Relaxed structures from a DFT study of Er on B's site in BN (P63/mmc)

They can include metastable forms and reference structures, such as a clean host or a free molecule. Learned potentials proposed many of the starting structures, and made any amorphous part.

A periodic cell (B47ErN48), relaxed in r2SCAN+rVV10:
96
Lattice="3.7508 -6.4965 6.5286 -7.5016 0 6.5286 -5.001 -8.662 0" pbc="T T T"
N -3.625 -8.014 1.353
B -3.76 -5.014 1.425
B -1.288 -0.735 1.434
N -2.506 -5.779 1.512
N -3.75 -3.578 1.495
B -2.506 -2.885 1.531
N -2.528 -1.462 1.492
N 0.001 -1.441 1.514
B -1.259 -5.055 1.6
N -1.252 -3.61 1.593
B -0.003 -2.881 1.596
Er -4.978 -7.216 2.686
B -3.75 -12.273 4.882
N -5.003 -11.547 4.916
N -2.502 -11.547 4.868
B -7.509 -10.107 4.938
B -2.495 -10.111 4.921
N -8.751 -9.383 4.897
N -1.251 -9.383 4.891
B -8.759 -7.941 4.919
B -1.244 -7.944 4.926
N -0.002 -7.218 4.874
B 0.002 -5.774 4.886
N -1.253 -5.052 4.92
N 1.249 -5.052 4.862
B -6.253 -3.603 4.932
B -3.753 -3.603 4.946
B -1.252 -3.608 4.916
N -5.001 -2.888 4.907
N -2.502 -2.887 4.915
B -5.004 -1.442 4.874
B -5.002 -10.113 5.001
N -6.252 -9.383 5.027
N -3.752 -9.382 5.018
N -7.499 -7.218 5.016
N -2.502 -7.219 5.027
B -7.509 -5.77 4.997
B -2.494 -5.771 5.01
N -6.25 -5.053 5.031
N -3.751 -5.053 5.038
B -3.733 -7.951 5.158
B -6.27 -7.95 5.154
N -5.001 -7.218 5.207
B -5.002 -5.754 5.166
N -2.621 -14.497 7.916
N -1.262 -12.138 7.891
B -3.796 -13.733 7.974
B -2.509 -11.501 7.973
N -9.969 -10.147 8.048
B -11.209 -9.412 7.959
B -9.957 -7.244 7.959
N -0.051 -5.778 8.041
N -3.755 -12.27 8.059
N -2.526 -10.061 8.06
B -8.735 -9.397 8.093
B -1.259 -9.37 8.066
N -8.702 -7.952 8.058
N -1.267 -7.932 8.127
B -0.018 -7.22 8.057
B -1.275 -5.053 8.146
N -6.254 -12.273 8.18
B -7.498 -11.555 8.197
B -4.999 -11.553 8.153
N -7.49 -10.115 8.184
N -5.003 -10.106 8.195
B -6.248 -9.388 8.211
B -3.765 -9.365 8.168
N -6.241 -7.943 8.222
N -3.762 -7.926 8.22
B -7.483 -7.219 8.167
B -5.004 -7.21 8.244
B -2.509 -7.214 8.191
N -7.505 -5.775 8.187
N -5.013 -5.77 8.238
N -2.518 -5.776 8.205
B -3.759 -5.057 8.232
B -6.262 -5.047 8.216
N -6.254 -3.609 8.178
N -3.744 -3.622 8.205
B -4.99 -2.907 8.152
B -7.506 -14.435 11.389
N -8.752 -13.714 11.362
N -6.248 -13.715 11.392
B -8.751 -12.275 11.392
B -6.253 -12.273 11.397
N -7.5 -11.549 11.376
N -4.998 -11.55 11.428
B -7.499 -10.108 11.387
B -5.001 -10.105 11.402
N -6.25 -9.384 11.378
N -3.748 -9.385 11.402
B -6.25 -7.94 11.383
B -3.751 -7.938 11.38
N -5.001 -7.219 11.374
N -2.499 -7.219 11.375
B -4.998 -5.773 11.391

A periodic cell (B47ErN48, charge +2, atomic moments summing to 1.5 μB), relaxed in r2SCAN+rVV10:
96
Lattice="3.7508 -6.4965 6.5286 -7.5016 0 6.5286 -5.001 -8.662 0" pbc="T T T"
N -2.494 -5.772 1.441
B -3.731 -5.025 1.373
N 0 -1.456 1.419
B -1.263 -0.757 1.361
N -3.649 -8.003 1.524
B -1.24 -5.051 1.548
N -1.251 -3.612 1.533
B -2.495 -2.891 1.477
B 0.003 -2.901 1.532
Er -5.04 -7.19 2.972
N 1.248 -5.051 4.847
B -3.751 -12.271 4.868
N -5.003 -11.546 4.919
N -2.502 -11.545 4.859
B -2.495 -10.108 4.919
N -8.748 -9.383 4.895
N -1.253 -9.382 4.877
B -8.756 -7.944 4.919
B -1.244 -7.944 4.921
N -0.005 -7.218 4.856
B 0 -5.775 4.872
N -1.254 -5.053 4.922
B -6.251 -3.602 4.925
B -1.252 -3.609 4.918
N -4.999 -2.89 4.897
N -2.502 -2.887 4.915
B -5.003 -1.443 4.858
B -7.509 -10.109 4.951
B -5.002 -10.118 5.039
N -7.49 -7.22 5.048
B -7.511 -5.768 5.022
B -2.49 -5.769 5.042
B -3.752 -3.601 4.953
N -6.25 -9.378 5.076
N -3.754 -9.377 5.055
N -2.508 -7.219 5.058
N -6.244 -5.06 5.059
N -3.755 -5.058 5.077
B -6.279 -7.957 5.29
B -3.723 -7.957 5.278
B -5.001 -5.742 5.297
N -5.001 -7.218 5.372
B -3.801 -13.704 7.914
B -2.533 -11.51 7.927
B -11.235 -9.432 7.937
N -2.602 -14.489 7.993
N -3.766 -12.262 7.98
N -1.258 -12.159 7.989
N -9.988 -10.128 8.044
N -2.515 -10.081 8.038
N 0.001 -10.09 7.969
B -1.255 -9.371 8.036
N 1.237 -7.95 7.962
B -9.955 -7.213 7.951
B -0.012 -7.219 8.022
N -0.029 -5.774 8.012
B -5.018 -11.541 8.113
B -8.741 -9.393 8.101
N -8.729 -7.945 8.063
N -1.255 -7.937 8.099
B -1.27 -5.048 8.133
B -4.997 -2.906 8.148
N -6.258 -12.271 8.159
B -7.506 -11.552 8.19
N -7.502 -10.108 8.18
N -5.006 -10.103 8.189
B -6.254 -9.384 8.221
B -3.764 -9.371 8.173
N -6.249 -7.941 8.241
N -3.754 -7.935 8.236
B -7.489 -7.216 8.182
B -2.504 -7.214 8.193
N -7.502 -5.775 8.176
N -2.509 -5.776 8.206
B -6.253 -5.053 8.22
B -3.754 -5.054 8.244
N -6.253 -3.613 8.158
N -3.751 -3.616 8.208
B -5.002 -7.215 8.273
N -5.006 -5.774 8.259
B -7.503 -14.436 11.348
N -8.75 -13.714 11.335
N -6.25 -9.385 11.349
N -6.244 -13.716 11.382
B -8.751 -12.274 11.352
B -6.25 -12.271 11.376
N -4.995 -11.552 11.416
N -7.499 -11.55 11.357
B -7.498 -10.107 11.361
B -4.999 -10.105 11.376
N -3.746 -9.389 11.376
B -6.251 -7.941 11.355
B -3.75 -7.941 11.351
N -5 -7.219 11.352
N -2.498 -7.219 11.356
B -4.998 -5.774 11.35

A periodic cell (B47ErN48, charge -2, atomic moments summing to 1.3 μB), relaxed in r2SCAN+rVV10:
96
Lattice="3.7508 -6.4965 6.5286 -7.5016 0 6.5286 -5.001 -8.662 0" pbc="T T T"
N -3.627 -8.005 1.268
B -3.771 -5.023 1.423
B -1.297 -0.732 1.397
N -2.502 -5.778 1.512
N -2.532 -1.467 1.539
N 0 -1.435 1.5
B -1.261 -5.056 1.617
N -3.75 -3.583 1.554
N -1.25 -3.607 1.622
B -2.51 -2.889 1.585
B -0.001 -2.873 1.611
Er -5.017 -7.236 2.693
B -3.745 -12.277 4.893
N -4.995 -11.558 4.938
N -2.498 -11.558 4.876
B -2.507 -10.114 4.929
N -8.753 -9.383 4.917
N -1.253 -9.382 4.892
B -8.753 -7.935 4.915
B -3.75 -7.941 4.883
B -1.254 -7.929 4.947
N 0.006 -7.215 4.909
B -5 -5.772 4.891
B 0.008 -5.772 4.914
N 1.257 -5.055 4.867
N -5.002 -2.889 4.929
B -5 -1.45 4.896
B -7.497 -10.107 4.956
B -4.99 -10.118 4.998
N -6.25 -9.395 5.011
N -3.748 -9.414 5.001
N -7.512 -7.211 4.986
N -2.479 -7.203 5.02
B -7.51 -5.76 4.989
B -2.488 -5.768 5.036
N -6.278 -5.035 5.023
N -3.726 -5.038 5.043
N -1.234 -5.047 4.967
B -6.261 -3.61 4.959
B -3.742 -3.615 4.986
B -1.243 -3.61 4.956
N -2.492 -2.885 4.963
B -6.251 -7.939 5.119
N -5.019 -7.228 5.153
N -2.641 -14.509 7.79
N -1.253 -12.145 7.794
B -3.797 -13.744 7.922
B -2.485 -11.511 7.945
B -11.205 -9.387 7.946
N -3.75 -12.274 8.028
B -9.969 -7.251 7.953
B -4.989 -11.556 8.143
N -9.969 -10.138 8.085
N -2.521 -10.067 8.083
B -8.733 -9.392 8.127
B -1.258 -9.373 8.112
N -8.703 -7.95 8.094
B -0.022 -7.223 8.096
N -0.057 -5.781 8.064
N -6.251 -12.272 8.181
B -7.495 -11.554 8.203
N -7.487 -10.113 8.203
N -4.998 -10.107 8.19
B -6.242 -9.387 8.216
B -3.757 -9.366 8.16
N -6.239 -7.943 8.233
N -3.761 -7.928 8.216
N -1.269 -7.934 8.169
B -7.483 -7.22 8.184
B -5.002 -7.209 8.216
B -2.513 -7.214 8.194
N -7.502 -5.773 8.193
N -5.012 -5.768 8.226
N -2.521 -5.774 8.211
B -3.762 -5.055 8.216
B -1.277 -5.055 8.156
B -6.259 -5.045 8.204
N -6.251 -3.604 8.191
N -3.744 -3.617 8.213
B -4.989 -2.898 8.172
B -7.505 -14.437 11.412
N -8.75 -13.718 11.37
N -6.253 -13.714 11.391
B -8.752 -12.279 11.412
B -6.259 -12.271 11.404
N -7.503 -11.547 11.379
N -5.013 -11.542 11.443
B -7.512 -10.103 11.395
B -5.009 -10.101 11.423
N -6.257 -9.38 11.398
N -3.761 -9.378 11.432
B -6.252 -7.936 11.404
B -3.751 -7.938 11.4
N -5.001 -7.22 11.386
N -2.5 -7.221 11.392
B -4.994 -5.774 11.406

A periodic cell (B47ErN48, charge -1, atomic moments summing to 0.7 μB), relaxed in r2SCAN+rVV10:
96
Lattice="3.7508 -6.4965 6.5286 -7.5016 0 6.5286 -5.001 -8.662 0" pbc="T T T"
N -3.61 -8.012 1.353
B -3.775 -5.025 1.441
B -1.298 -0.728 1.4
N -2.503 -5.776 1.528
N -3.751 -3.584 1.519
B -2.512 -2.887 1.544
N -2.533 -1.465 1.487
N 0 -1.433 1.502
B -1.259 -5.053 1.611
N -1.252 -3.605 1.6
B -0.003 -2.875 1.595
Er -5.021 -7.253 2.7
B -3.747 -12.274 4.881
N -4.997 -11.549 4.919
N -2.5 -11.549 4.865
B -2.497 -10.113 4.922
N -8.75 -9.382 4.909
N -1.254 -9.383 4.887
B -8.75 -7.938 4.92
B -1.253 -7.939 4.917
N -0.004 -7.217 4.871
B -4.998 -5.775 4.86
B 0.003 -5.772 4.887
N 1.251 -5.052 4.856
N -1.244 -5.05 4.933
B -6.259 -3.611 4.948
B -1.248 -3.608 4.928
N -5.001 -2.887 4.912
N -2.493 -2.882 4.94
B -5.003 -1.448 4.884
B -7.505 -10.108 4.954
B -4.998 -10.116 5.008
N -6.248 -9.389 5.042
N -3.749 -9.388 5.025
N -7.495 -7.216 5.007
N -2.505 -7.217 5.011
B -7.502 -5.755 5
B -2.5 -5.757 5.009
N -6.271 -5.037 5.026
N -3.729 -5.036 5.036
B -3.746 -3.611 4.964
B -6.258 -7.95 5.167
B -3.744 -7.95 5.161
N -5.001 -7.237 5.212
N -2.638 -14.497 7.847
B -3.801 -13.736 7.943
N -1.26 -12.155 7.865
N -3.758 -12.27 8.047
B -2.492 -11.514 7.972
B -11.201 -9.402 7.953
B -9.953 -7.243 7.974
N -0.059 -5.778 8.038
N -9.964 -10.144 8.056
N -2.525 -10.068 8.071
B -8.731 -9.393 8.108
B -1.26 -9.376 8.088
N -8.694 -7.949 8.08
N -1.269 -7.935 8.139
B -0.023 -7.221 8.06
B -1.28 -5.055 8.144
N -6.255 -12.273 8.175
B -7.497 -11.554 8.195
B -4.997 -11.553 8.15
N -7.486 -10.113 8.192
N -5 -10.105 8.199
B -6.243 -9.386 8.219
B -3.758 -9.366 8.177
N -6.237 -7.941 8.235
N -3.76 -7.926 8.23
B -7.478 -7.216 8.18
B -5.001 -7.206 8.241
B -2.509 -7.214 8.197
N -7.502 -5.771 8.194
N -5.011 -5.768 8.239
N -2.522 -5.775 8.206
B -3.762 -5.055 8.219
B -6.258 -5.045 8.207
N -6.253 -3.604 8.181
N -3.744 -3.619 8.204
B -4.989 -2.904 8.152
B -7.502 -14.436 11.398
N -8.749 -13.716 11.363
N -6.246 -13.714 11.395
B -8.75 -12.278 11.401
B -6.254 -12.271 11.408
N -7.502 -11.549 11.379
N -5.008 -11.546 11.449
B -7.503 -10.108 11.391
B -5.004 -10.103 11.417
N -6.256 -9.382 11.382
N -3.757 -9.378 11.424
B -6.253 -7.939 11.384
B -3.753 -7.938 11.393
N -5.004 -7.217 11.376
N -2.5 -7.219 11.385
B -4.996 -5.772 11.396

A periodic cell (B47ErN48, charge +1, atomic moments summing to 0.8 μB), relaxed in r2SCAN+rVV10:
96
Lattice="3.7508 -6.4965 6.5286 -7.5016 0 6.5286 -5.001 -8.662 0" pbc="T T T"
B -3.719 -5.039 1.377
B -1.278 -0.724 1.407
N -3.626 -7.982 1.459
N -2.482 -5.778 1.471
N -3.751 -3.602 1.469
B -2.499 -2.888 1.505
N 0.003 -1.42 1.504
B -1.238 -5.045 1.573
N -1.246 -3.601 1.566
B 0.003 -2.871 1.577
Er -5.014 -7.29 2.836
B -3.751 -12.272 4.871
N -5.003 -11.544 4.912
N -2.502 -11.545 4.862
B -7.509 -10.107 4.937
B -2.494 -10.108 4.917
N -8.749 -9.382 4.891
N -1.251 -9.382 4.885
B -8.759 -7.942 4.922
B -1.243 -7.943 4.926
N -0.003 -7.217 4.864
B 0.002 -5.774 4.876
N -1.253 -5.052 4.917
N 1.248 -5.05 4.851
B -6.252 -3.601 4.926
B -3.752 -3.601 4.94
B -1.252 -3.608 4.909
N -5 -2.889 4.893
N -2.502 -2.885 4.905
B -5.004 -1.441 4.864
B -5.002 -10.114 5.019
N -6.25 -9.377 5.048
N -3.753 -9.377 5.04
N -7.497 -7.218 5.043
B -7.511 -5.769 5.011
B -2.491 -5.769 5.026
N -6.248 -5.055 5.042
N -3.753 -5.055 5.049
N -2.503 -7.218 5.055
B -6.278 -7.951 5.232
B -3.725 -7.952 5.234
B -5.002 -5.748 5.223
N -5.001 -7.219 5.298
N -1.267 -12.138 7.942
B -2.553 -11.521 7.928
N -2.626 -14.466 7.955
B -3.82 -13.729 7.954
N -3.784 -12.271 7.995
N -9.97 -10.132 8.033
B -11.205 -9.392 7.975
N 1.228 -7.954 7.982
B -9.938 -7.243 7.987
B -0.02 -7.226 8.039
N -0.058 -5.783 8.029
B -5.025 -11.548 8.123
N -2.522 -10.088 8.054
B -8.73 -9.393 8.096
B -1.259 -9.383 8.053
N -8.693 -7.949 8.065
N -1.264 -7.948 8.113
B -1.285 -5.056 8.137
B -4.992 -2.897 8.137
N -6.266 -12.278 8.165
B -7.507 -11.554 8.189
N -7.49 -10.114 8.182
N -5.007 -10.108 8.191
B -6.251 -9.385 8.217
B -3.768 -9.376 8.177
N -6.236 -7.941 8.233
N -3.756 -7.938 8.23
B -7.474 -7.215 8.173
B -2.507 -7.221 8.193
N -7.495 -5.77 8.183
N -5.01 -5.771 8.246
N -2.522 -5.782 8.204
B -3.76 -5.055 8.234
B -6.255 -5.041 8.217
N -6.253 -3.6 8.166
N -3.751 -3.619 8.199
B -4.999 -7.212 8.259
N -8.751 -13.713 11.345
B -7.505 -14.435 11.371
N -6.247 -13.715 11.386
B -8.751 -12.275 11.363
B -6.251 -12.272 11.386
N -4.997 -11.55 11.422
N -7.5 -11.549 11.367
B -7.498 -10.107 11.371
B -5 -10.104 11.389
N -6.25 -9.384 11.363
N -3.748 -9.386 11.391
B -6.249 -7.94 11.37
B -3.75 -7.938 11.369
N -5 -7.218 11.365
N -2.499 -7.219 11.366
B -4.998 -5.773 11.371

A periodic cell (B47ErN48, charge +2, atomic moments summing to 1.5 μB), relaxed in r2SCAN+rVV10:
96
Lattice="3.7508 -6.4965 6.5286 -7.5016 0 6.5286 -5.001 -8.662 0" pbc="T T T"
B -1.272 -0.76 1.307
B -3.737 -5.026 1.364
N -0.009 -1.451 1.43
B -3.75 -9.417 1.5
B -2.478 -7.21 1.52
N -2.504 -5.772 1.458
B -1.249 -5.049 1.536
N -1.258 -3.61 1.509
B -2.504 -2.891 1.457
B -0.006 -2.898 1.522
N -3.681 -7.989 1.717
Er -5.297 -7.11 2.944
B -3.747 -12.245 4.833
N -2.498 -11.52 4.829
N 0.001 -7.192 4.825
B 0.004 -5.749 4.836
N 1.252 -5.025 4.807
B -4.999 -1.416 4.845
N -4.998 -11.518 4.89
B -7.505 -10.083 4.944
B -2.49 -10.082 4.894
N -8.744 -9.357 4.89
N -1.247 -9.356 4.854
B -8.753 -7.919 4.906
B -1.24 -7.917 4.897
N -1.249 -5.025 4.892
B -6.245 -3.575 4.898
B -3.747 -3.574 4.942
B -1.247 -3.582 4.894
N -4.995 -2.863 4.884
N -2.497 -2.859 4.903
B -4.994 -10.09 5.015
N -3.748 -9.352 5.028
N -7.481 -7.196 5.023
N -2.498 -7.191 5.039
B -7.507 -5.741 5.001
B -2.485 -5.744 5.018
N -6.236 -5.038 5.017
N -6.245 -9.352 5.067
N -3.747 -5.027 5.066
B -3.716 -7.929 5.219
B -6.27 -7.935 5.292
N -4.995 -7.192 5.332
B -4.988 -5.717 5.267
N -2.62 -14.492 7.84
B -3.819 -13.71 7.807
N -3.772 -12.266 7.928
N -1.268 -12.154 7.927
B -2.541 -11.504 7.855
N -0.007 -10.089 7.949
N 1.226 -7.952 7.927
N -0.044 -5.777 7.947
N -2.526 -10.079 7.991
B -1.263 -9.371 8.002
B -0.023 -7.222 7.973
N -6.267 -12.27 8.125
B -5.027 -11.542 8.079
N -10.005 -10.119 8.091
B -8.754 -9.389 8.136
B -3.774 -9.37 8.134
N -8.747 -7.941 8.107
N -1.266 -7.938 8.066
B -1.282 -5.048 8.09
N -6.261 -3.611 8.147
B -7.515 -11.55 8.171
N -7.513 -10.106 8.174
N -5.015 -10.104 8.158
B -6.264 -9.384 8.199
N -6.259 -7.939 8.21
N -3.763 -7.934 8.202
B -7.501 -7.214 8.177
B -5.011 -7.214 8.239
B -2.513 -7.214 8.158
N -7.51 -5.774 8.157
N -5.014 -5.773 8.229
N -2.518 -5.775 8.175
B -6.261 -5.052 8.197
B -3.763 -5.052 8.215
N -3.761 -3.612 8.188
B -5.007 -2.9 8.151
B -7.499 -14.41 11.326
N -8.746 -13.688 11.305
B -8.746 -12.248 11.325
N -7.494 -11.524 11.334
B -7.494 -10.081 11.339
N -6.245 -9.36 11.323
B -6.246 -7.915 11.323
B -3.746 -7.915 11.323
N -4.996 -7.193 11.317
N -2.494 -7.193 11.335
B -4.994 -5.748 11.316
N -6.239 -13.69 11.365
B -6.246 -12.246 11.358
N -4.99 -11.526 11.399
B -4.995 -10.079 11.352
N -3.741 -9.363 11.35

A periodic cell (B47ErN48, charge +1, atomic moments summing to 0.8 μB), relaxed in r2SCAN+rVV10:
96
Lattice="3.7508 -6.4965 6.5286 -7.5016 0 6.5286 -5.001 -8.662 0" pbc="T T T"
B -1.293 -0.734 1.582
N -1.258 -3.627 1.697
B -0.01 -2.897 1.654
N -2.529 -1.474 1.691
N -0.013 -1.448 1.672
B -3.745 -9.421 1.844
B -1.246 -5.067 1.756
B -2.505 -2.899 1.757
N -2.493 -5.794 1.934
N -3.754 -3.607 1.882
N -3.645 -8.002 1.979
B -2.446 -7.256 1.993
N -5.005 -5.657 2.015
B -3.727 -5.033 2.042
N 1.257 -5.061 4.709
B -3.752 -12.279 4.769
N -2.489 -11.562 4.759
N -4.987 -11.559 4.892
B -7.487 -10.115 4.941
B -4.989 -10.113 4.938
B -2.492 -10.108 4.891
N -8.743 -9.392 4.897
N -1.239 -9.395 4.927
B -8.732 -7.955 4.864
N -7.494 -7.228 4.928
N 0.013 -7.226 4.894
B -7.49 -5.785 4.928
B 0.005 -5.784 4.859
N -1.235 -5.06 4.946
B -6.242 -3.618 4.934
B -1.239 -3.617 4.937
N -4.993 -2.892 4.944
B -4.985 -1.456 4.862
N -6.239 -9.392 4.953
N -3.736 -9.395 4.96
B -6.236 -7.949 4.96
B -3.742 -7.946 4.987
B -1.239 -7.946 4.954
N -4.99 -7.226 5.008
N -2.487 -7.226 4.994
B -4.991 -5.786 4.996
B -2.488 -5.781 4.992
N -6.245 -5.06 4.971
N -3.739 -5.059 5
B -3.739 -3.615 4.98
N -2.488 -2.895 4.967
Er -0.989 -13.583 6.948
N -2.613 -14.502 7.867
B -3.793 -13.77 8.107
N -6.27 -12.301 8.134
B -7.513 -11.576 8.13
N -6.253 -7.967 8.145
N -3.768 -7.966 8.129
B -5.012 -7.242 8.106
B -2.521 -7.248 8.139
N -5.02 -5.798 8.094
N -2.529 -5.805 8.118
B -6.265 -5.069 8.127
B -3.771 -5.08 8.087
B -1.281 -5.083 8.14
N -6.264 -3.626 8.148
N -3.763 -3.638 8.118
N -3.77 -12.307 8.231
B -5.019 -11.58 8.177
N -7.509 -10.136 8.181
N -5.017 -10.137 8.173
B -6.261 -9.411 8.161
B -3.775 -9.405 8.195
N -1.277 -7.971 8.207
B -7.486 -7.239 8.224
B -0.028 -7.249 8.194
N -7.509 -5.795 8.191
N -0.051 -5.809 8.178
B -5.009 -2.916 8.168
N -9.996 -10.146 8.3
N -2.528 -10.116 8.323
B -8.748 -9.415 8.284
B -1.271 -9.402 8.322
B -2.554 -11.558 8.423
N -8.714 -7.969 8.362
N -8.744 -13.725 11.034
B -7.472 -14.464 11.073
B -8.751 -12.254 11.092
B -5.021 -5.799 11.101
N -4.994 -7.23 11.223
N -6.251 -13.727 11.293
B -6.231 -12.276 11.307
N -7.499 -11.566 11.308
B -3.747 -7.959 11.278
N -2.493 -7.225 11.255
N -4.995 -11.559 11.409
B -7.494 -10.105 11.402
B -4.992 -10.114 11.409
N -6.243 -9.394 11.411
N -3.743 -9.391 11.402
B -6.248 -7.95 11.361

A periodic cell (B47ErN48, charge +1, atomic moments summing to 0.7 μB), relaxed in r2SCAN+rVV10:
96
Lattice="3.7508 -6.4965 6.5286 -7.5016 0 6.5286 -5.001 -8.662 0" pbc="T T T"
B -1.287 -5.065 1.701
N -1.275 -3.619 1.681
B -2.509 -2.872 1.745
B -0.02 -2.899 1.653
N -0.004 -1.456 1.702
N -2.515 -1.432 1.675
B -1.254 -0.737 1.657
B -3.722 -9.432 1.829
N -2.556 -5.794 1.815
N -3.759 -3.555 1.876
N -3.673 -8.037 1.972
B -2.48 -7.267 1.962
N -5.051 -5.634 1.952
B -3.79 -4.991 1.969
N -2.538 -11.566 4.735
N 1.214 -5.072 4.743
B -3.798 -12.288 4.77
B -5.029 -1.467 4.849
N -5.032 -11.565 4.875
B -7.53 -10.122 4.923
B -5.034 -10.119 4.917
B -2.539 -10.114 4.867
N -8.787 -9.4 4.877
N -6.283 -9.397 4.928
N -3.782 -9.401 4.935
N -1.284 -9.404 4.903
B -8.777 -7.963 4.858
B -6.278 -7.954 4.944
B -1.286 -7.956 4.933
N -7.539 -7.236 4.911
N -0.033 -7.234 4.892
B -7.532 -5.792 4.913
B -0.042 -5.792 4.855
N -1.282 -5.066 4.923
B -6.287 -3.628 4.919
B -1.284 -3.623 4.916
N -5.038 -2.902 4.928
N -2.533 -2.901 4.945
B -3.785 -7.954 4.953
N -5.033 -7.233 4.981
N -2.53 -7.232 4.966
B -5.034 -5.793 4.961
B -2.535 -5.789 4.966
N -6.288 -5.069 4.953
N -3.783 -5.065 4.976
B -3.784 -3.624 4.955
Er -0.838 -13.469 6.946
N -2.591 -14.47 7.965
N -6.265 -12.262 8.108
B -7.516 -11.548 8.104
B -6.266 -9.378 8.144
N -6.263 -7.936 8.142
N -3.774 -7.914 8.119
B -5.023 -7.206 8.103
B -2.52 -7.204 8.121
N -5.028 -5.768 8.096
N -2.518 -5.767 8.098
N -0.024 -5.759 8.14
B -6.282 -5.055 8.122
B -3.771 -5.056 8.076
B -1.273 -5.037 8.103
N -6.272 -3.618 8.131
N -3.76 -3.621 8.096
B -5.009 -2.912 8.133
B -3.786 -13.68 8.164
N -3.766 -12.239 8.223
B -5.02 -11.53 8.157
N -9.988 -10.15 8.234
N -7.507 -10.111 8.154
N -5.018 -10.09 8.15
B -3.78 -9.347 8.178
N -1.266 -7.914 8.187
B -7.505 -7.222 8.223
B -0.017 -7.203 8.168
N -7.534 -5.778 8.181
N -2.538 -10.04 8.299
B -8.751 -9.402 8.254
B -1.269 -9.35 8.303
B -2.53 -11.474 8.359
N -8.728 -7.959 8.361
B -7.521 -14.478 11.091
N -8.79 -13.734 11.077
B -8.802 -12.263 11.096
B -5.062 -5.807 11.152
N -6.298 -13.735 11.297
B -6.277 -12.282 11.302
N -7.547 -11.577 11.304
B -3.791 -7.968 11.291
N -5.039 -7.239 11.263
N -2.536 -7.238 11.25
N -5.039 -11.569 11.395
B -7.54 -10.115 11.391
B -5.038 -10.123 11.4
N -6.289 -9.404 11.405
N -3.789 -9.4 11.398
B -6.294 -7.96 11.369

A periodic cell (B47ErN48), relaxed in r2SCAN+rVV10:
96
Lattice="3.7508 -6.4965 6.5286 -7.5016 0 6.5286 -5.001 -8.662 0" pbc="T T T"
N -3.631 -8.018 1.306
B -3.776 -4.975 1.282
N -2.53 -5.769 1.436
B -2.509 -2.855 1.51
B -1.277 -5.04 1.571
N -1.266 -3.596 1.589
B -0.013 -2.869 1.637
N -2.525 -1.431 1.567
N -0.005 -1.431 1.635
B -1.282 -0.704 1.7
N -6.377 -7.984 1.928
Er -4.746 -7.02 2.745
B -3.758 -12.266 4.904
N -2.514 -11.536 4.859
B -2.507 -10.101 4.915
N -8.758 -9.376 4.929
N -1.263 -9.371 4.87
B -8.768 -7.933 4.943
B -1.256 -7.934 4.919
N -0.014 -7.21 4.883
B -0.004 -5.767 4.912
N 1.243 -5.046 4.888
N -5.01 -2.881 4.929
B -5.01 -1.432 4.892
N -5.01 -11.542 4.955
B -7.516 -10.101 4.983
B -5.019 -10.106 5.038
N -3.765 -9.377 5.043
N -2.524 -7.213 5.02
B -7.524 -5.765 5.024
B -2.501 -5.764 5.028
N -3.766 -5.052 5.049
N -1.261 -5.047 4.951
B -6.263 -3.593 4.958
B -3.763 -3.595 4.97
B -1.258 -3.601 4.954
N -2.511 -2.884 4.955
N -6.265 -9.377 5.091
N -7.515 -7.208 5.065
N -6.264 -5.044 5.07
B -3.751 -7.952 5.199
B -6.287 -7.944 5.177
N -5.015 -7.208 5.244
B -5.021 -5.743 5.224
N -1.283 -12.096 7.758
N -0.004 -10.038 7.917
B -9.961 -7.248 7.874
B -2.523 -11.473 7.96
N -2.533 -10.031 8.037
B -11.223 -9.406 8.006
B -1.266 -9.339 8.016
N -8.707 -7.943 8.024
N -9.977 -10.135 8.078
B -8.742 -9.387 8.096
N -1.27 -7.905 8.112
B -0.016 -7.193 8.12
N -0.044 -5.753 8.14
B -3.782 -13.712 8.237
N -6.257 -12.253 8.211
N -3.754 -12.245 8.164
B -7.503 -11.54 8.211
B -5.001 -11.531 8.197
N -7.496 -10.1 8.193
N -5.009 -10.084 8.206
B -6.255 -9.37 8.218
B -3.772 -9.34 8.173
N -6.25 -7.925 8.232
N -3.768 -7.902 8.218
B -7.493 -7.206 8.155
B -2.514 -7.191 8.187
N -7.523 -5.762 8.18
N -5.024 -5.753 8.238
N -2.524 -5.754 8.197
B -6.277 -5.033 8.219
B -3.767 -5.039 8.232
B -1.274 -5.032 8.178
N -6.262 -3.598 8.193
N -3.751 -3.607 8.212
B -4.998 -2.894 8.175
B -5.014 -7.192 8.251
B -7.514 -14.428 11.394
N -8.759 -13.704 11.359
N -6.258 -13.705 11.396
B -8.762 -12.265 11.38
B -6.264 -12.263 11.388
N -7.511 -11.537 11.352
N -5.01 -11.541 11.436
B -7.51 -10.097 11.367
B -5.011 -10.096 11.408
N -6.26 -9.374 11.372
N -3.759 -9.377 11.421
B -6.259 -7.931 11.395
B -3.758 -7.929 11.4
N -5.01 -7.21 11.397
N -2.506 -7.212 11.385
B -5.002 -5.766 11.401
